Crystal record: MoSn3Se8 (P2/m)

The starting structure is that of SnSe2 (P-3m1), with 1/4 of the Sn replaced by Mo in one ordered arrangement.

Our DFT code relaxed the cell in r2SCAN+rVV10, with our DFT code's soft PAW datasets, plane waves to 500 eV, Gaussian smearing of 0.1 eV. That geometry also served for the hybrid HSE06 (our DFT code). A copy was also relaxed with rVV10 (our DFT code).

Computing times, on virtual CPUs of a shared AMD EPYC server
Method | k-points | One run
r2SCAN+rVV10 (our DFT code) | 6×9×3 | 2.6 min on 6 CPUs
r2SCAN+rVV10 (VASP) | 6×9×3 | not given
rVV10 (our DFT code) | 6×9×3 | 2.1 min on 2 CPUs
TASK (VASP) | 6×9×3 | not given
r2SCAN (our DFT code) | 6×9×3 | 1.9 min on 2 CPUs
HSE06 (our DFT code) | 6×9×3 | 2.6 min on 16 CPUs
N12-SX (VASP) | 3×5×1 | not given
PBEsol+DMFT (w2dynamics) | 10×6×4 | not given
One run is the wall time to compute the 12-atom cell from scratch, at fixed geometry with those k-points, plus any analysis of its bands, orbitals and charges, which differs between methods. DMFT's k-points and times are for primitive cells, which can have fewer atoms, and one run covers its bands and all the iterations of its loop.

r2SCAN+rVV10 tends to overstate a metal's moments. HSE06 tends to make a metal's bands too wide and its moments too large, so a GGA is often nearer to measurement. The density of states is a broadened average over interpolated bands, and can be 20% or more from the value at the Fermi level itself. Bulk MoSn3Se8 was computed with parallel spins. At its relaxed geometry under rVV10, the lower of two antiparallel starts ends about 30 meV per magnetic atom lower, so the moment, gap and stability given are not the ground state's. That test may not hold for r2SCAN+rVV10, which finds much larger moments.

The crystal is monoclinic (P2/m). Its primitive cell in extended XYZ format, in Å:
12
Lattice="6.049 0 0.0134 0 3.7553 0 0.0268 0 13.3286" pbc="T T T"
Se 1.549 1.878 8.759
Se 4.588 0 7.717
Se 1.488 0 5.625
Se 4.527 1.878 4.583
Se 1.574 1.878 2.225
Se 4.468 0 1.131
Se 1.607 0 12.211
Se 4.501 1.878 11.117
Mo 0.013 1.878 6.664
Sn 0.036 0 9.994
Sn 6.04 0 3.348
Sn 0 1.878 0

Formation energy (eV/atom): r2SCAN+rVV10 gives −0.416, rVV10 gives −0.282
Spin moment per atom (μB): r2SCAN+rVV10 gives 0.17, HSE06 gives 0.17, rVV10 gives 0.08
Volume per atom (Å³): r2SCAN+rVV10 gives 25.23, rVV10 gives 25.88
Density of states within 0.4 eV of E_F (states/eV per atom): r2SCAN+rVV10 gives 0.31, HSE06 gives 0.12, rVV10 gives 0.45

It has no band gap in r2SCAN+rVV10, and the states at the Fermi level are mainly Se p and Mo d. It has none in HSE06 either. Dynamical mean-field theory (PBEsol+DMFT in w2dynamics; U = 3.2 eV and J = 0.53 eV on Mo d; a static U of 3 eV on Se p) describes the paramagnet at 600 K. Such results depend on U and J, and some true Mott insulators stay metals. The paramagnet is a bad metal, in which d electrons of Mo scatter too strongly to form quasiparticles, so it has no mass enhancement. It has unscreened d moments of up to 1.5 μB.